Crystal record: In2BAlSb2P2 (P1)

This crystal was modelled from In2GaAlP4 (I-4; itself made from InP by substitution) by replacing 50% of the P by Sb in an ordered pattern, then replacing Ga by B.

r2SCAN: meta-GGA DFT (our DFT code), gave the structure
HSE06: hybrid DFT (our DFT code), at the r2SCAN geometry
PBEsol: plane-wave DFT (our DFT code), relaxed for itself

Computing times, on virtual CPUs of a shared AMD EPYC server
Method | k-points | One run
r2SCAN (our DFT code) | 7×7×9 | 3.3 min on 2 CPUs
r2SCAN (VASP) | 7×7×9 | not given
PBEsol (our DFT code) | 7×7×9 | 5.2 min on 1 CPU
r2SCAN+rVV10 (our DFT code) | 7×7×9 | 2.8 min on 2 CPUs
MS1 (VASP) | 7×7×9 | not given
HSE06 (our DFT code) | 7×7×9 | 2.8 min on 12 CPUs
One run is the wall time to compute the 8-atom cell from scratch, at fixed geometry with those k-points, plus any analysis of its bands, orbitals and charges, which differs between methods.

Spin-orbit coupling is left out of the properties listed below, though the crystal holds Sb. The formation energy's elemental references include orthorhombic P.

data_In2BAlSb2P2
_symmetry_space_group_name_H-M 'P1'
_symmetry_Int_Tables_number 1
_cell_length_a 5.825
_cell_length_b 5.846
_cell_length_c 6.88
_cell_angle_alpha 65.41
_cell_angle_beta 66.54
_cell_angle_gamma 89.96
loop_
_atom_site_label
_atom_site_fract_x
_atom_site_fract_y
_atom_site_fract_z
Al1 0.9608 0.0098 0.9992
P1 0.8587 0.9389 0.7234
P2 0.6631 0.137 0.2756
Sb1 0.4113 0.328 0.7362
Sb2 0.0638 0.5845 0.265
B1 0.7521 0.2089 0.4997
In1 0.5384 0.511 0.0006
In2 0.2518 0.7819 0.5002

At 0 K, the machine-learned potential PET-OMat-S finds no imaginary vibration in a supercell of 64 atoms.

Property | r2SCAN | HSE06 | PBEsol
Band gap (eV) | 0.62 | 0.95 | 0.32
Formation energy (eV/atom) | −0.170 | n/a | −0.059
Volume per atom (Å³) | 23.95 | n/a | 23.55
Harmonic-mean hole mass (m_e) | 0.14 | 0.15 | 0.11

In r2SCAN the gap is direct; the valence edge is mainly Sb p and P p.